Relaxed structures: CaY5Se6

Films of CaY5Se6 with (010) faces were cut to different thicknesses. Each has the bulk's composition, and bare surfaces. Indices refer to the conventional cell of the ordered crystal (C2/m). On the cubic axes of the simpler crystal in which Ca and Y aren't told apart, (010) is of the type {110}. The in-plane lattice was held at the bulk's, and all atoms relaxed.

CaY5Se6 (C2/m), relaxed in PBEsol (GPAW):
{"group": "C2/m", "cell": {"a": 6.983, "b": 12.132, "c": 6.973, "beta": 109.62}, "sites": [["Ca", "2a", 0, 0, 0], ["Se", "4i", 0.2493, 0.5, 0.2482], ["Se", "8j", 0.2493, 0.3333, 0.7485], ["Y", "2d", 0, 0.5, 0.5], ["Y", "4g", 0, 0.3328, 0], ["Y", "4h", 0, 0.1654, 0.5]]}

The (010) surface of CaY5Se6 (C2/m), 6.0 Å film, relaxed in r2SCAN (VASP):
12
Lattice="7.0724 -0.0158 0 -2.3524 6.6668 0 0 0 17.0473" pbc="T T F"
Se 4.699 1.631 6.401
Se 0.021 5.02 6.401
Y 0 0 6.668
Y 2.36 3.326 6.667
Y 3.536 -0.008 8.524
Se 1.197 1.651 8.524
Ca -1.176 3.333 8.524
Se 3.523 5 8.524
Y 0 0 10.38
Y 2.36 3.326 10.38
Se 4.699 1.631 10.647
Se 0.021 5.02 10.647

The (010) surface of CaY5Se6 (C2/m), 6.0 Å film, relaxed in PBEsol (GPAW):
12
Lattice="6.9728 -0.0211 0 -2.3244 6.5852 0 0 0 17.0473" pbc="T T F"
Se 4.633 1.608 6.405
Se 0.016 4.956 6.405
Y 0 0 6.691
Y 2.324 3.282 6.691
Y 3.486 -0.011 8.524
Se 1.176 1.631 8.524
Ca -1.162 3.293 8.524
Se 3.472 4.933 8.524
Y 0 0 10.357
Y 2.324 3.282 10.357
Se 4.633 1.608 10.642
Se 0.016 4.956 10.642

The (010) surface of CaY5Se6 (C2/m), 12.1 Å film, relaxed in r2SCAN (VASP):
24
Lattice="7.0724 -0.0158 0 -2.3524 6.6668 0 0 0 23.0945" pbc="T T F"
Se 4.697 1.628 6.301
Se 0.023 5.023 6.301
Y 0 0 6.645
Y 2.36 3.326 6.647
Y 3.536 -0.008 8.349
Ca -1.176 3.333 8.329
Se 1.184 1.657 8.52
Se 3.536 4.994 8.52
Y 0 0 10.492
Se 4.709 1.65 10.501
Y 2.36 3.326 10.479
Se 0.011 5.001 10.501
Y 3.536 -0.008 12.616
Se 1.187 1.667 12.594
Y -1.176 3.333 12.603
Se 3.533 4.984 12.594
Se 4.713 1.66 14.575
Se 0.007 4.991 14.575
Y 2.36 3.326 14.745
Ca 0 0 14.765
Y 3.536 -0.008 16.448
Y -1.176 3.333 16.449
Se 1.199 1.69 16.793
Se 3.521 4.961 16.793

The (010) surface of CaY5Se6 (C2/m), 12.1 Å film, relaxed in PBEsol (GPAW):
24
Lattice="6.9728 -0.0211 0 -2.3244 6.5852 0 0 0 23.0945" pbc="T T F"
Se 4.629 1.602 6.351
Se 0.02 4.962 6.351
Y 0 0 6.72
Y 2.324 3.282 6.719
Y 3.486 -0.011 8.409
Ca -1.162 3.293 8.378
Se 1.164 1.638 8.567
Se 3.484 4.926 8.567
Y 0 0 10.52
Se 4.644 1.63 10.51
Y 2.324 3.282 10.511
Se 0.004 4.934 10.51
Y 3.486 -0.011 12.583
Se 1.167 1.642 12.585
Y -1.162 3.293 12.574
Se 3.482 4.922 12.585
Se 4.647 1.633 14.527
Se 0.002 4.931 14.527
Ca 0 0 14.716
Y 2.324 3.282 14.686
Y 3.486 -0.011 16.375
Y -1.162 3.293 16.375
Se 1.182 1.669 16.743
Se 3.467 4.895 16.743

The (010) surface of CaY5Se6 (C2/m), 18.1 Å film, relaxed in r2SCAN (VASP):
36
Lattice="7.0724 -0.0158 0 -2.3524 6.6668 0 0 0 29.1417" pbc="T T F"
Se 4.697 1.626 6.263
Se 0.023 5.025 6.263
Y 0 0 6.595
Y 2.36 3.326 6.599
Y 3.536 -0.008 8.317
Ca -1.176 3.333 8.292
Se 1.184 1.656 8.466
Se 3.536 4.995 8.466
Y 0 0 10.445
Y 2.36 3.326 10.428
Se 4.706 1.652 10.466
Se 0.014 4.999 10.466
Se 1.189 1.669 12.515
Se 3.531 4.982 12.515
Y 3.536 -0.008 12.581
Y -1.176 3.333 12.557
Ca 0 0 14.571
Se 4.732 1.657 14.571
Y 2.36 3.326 14.571
Se -0.012 4.994 14.571
Y 3.536 -0.008 16.561
Se 1.189 1.669 16.626
Y -1.176 3.333 16.585
Se 3.531 4.982 16.626
Y 0 0 18.696
Se 4.706 1.652 18.676
Y 2.36 3.326 18.713
Se 0.014 4.999 18.676
Se 1.184 1.656 20.676
Se 3.536 4.995 20.676
Y 3.536 -0.008 20.825
Ca -1.176 3.333 20.85
Y 0 0 22.547
Y 2.36 3.326 22.543
Se 4.697 1.626 22.878
Se 0.023 5.025 22.878

The (010) surface of CaY5Se6 (C2/m), 18.1 Å film, relaxed in PBEsol (GPAW):
36
Lattice="6.9728 -0.0211 0 -2.3244 6.5852 0 0 0 29.1417" pbc="T T F"
Se 4.63 1.602 6.347
Se 0.018 4.962 6.347
Y 0 0 6.708
Y 2.324 3.282 6.711
Y 3.486 -0.011 8.406
Ca -1.162 3.293 8.378
Se 1.164 1.637 8.55
Se 3.484 4.927 8.55
Y 0 0 10.506
Se 4.641 1.629 10.514
Y 2.324 3.282 10.493
Se 0.008 4.935 10.514
Se 1.17 1.646 12.543
Se 3.479 4.918 12.543
Y 3.486 -0.011 12.599
Y -1.162 3.293 12.577
Ca 0 0 14.571
Se 4.663 1.633 14.571
Y 2.324 3.282 14.571
Se -0.015 4.932 14.571
Y 3.486 -0.011 16.542
Se 1.17 1.646 16.598
Y -1.162 3.293 16.564
Se 3.479 4.918 16.598
Y 0 0 18.636
Se 4.641 1.629 18.628
Y 2.324 3.282 18.649
Se 0.008 4.935 18.628
Se 1.164 1.637 20.592
Se 3.484 4.927 20.592
Y 3.486 -0.011 20.736
Ca -1.162 3.293 20.763
Y 0 0 22.433
Y 2.324 3.282 22.431
Se 4.63 1.602 22.794
Se 0.018 4.962 22.794
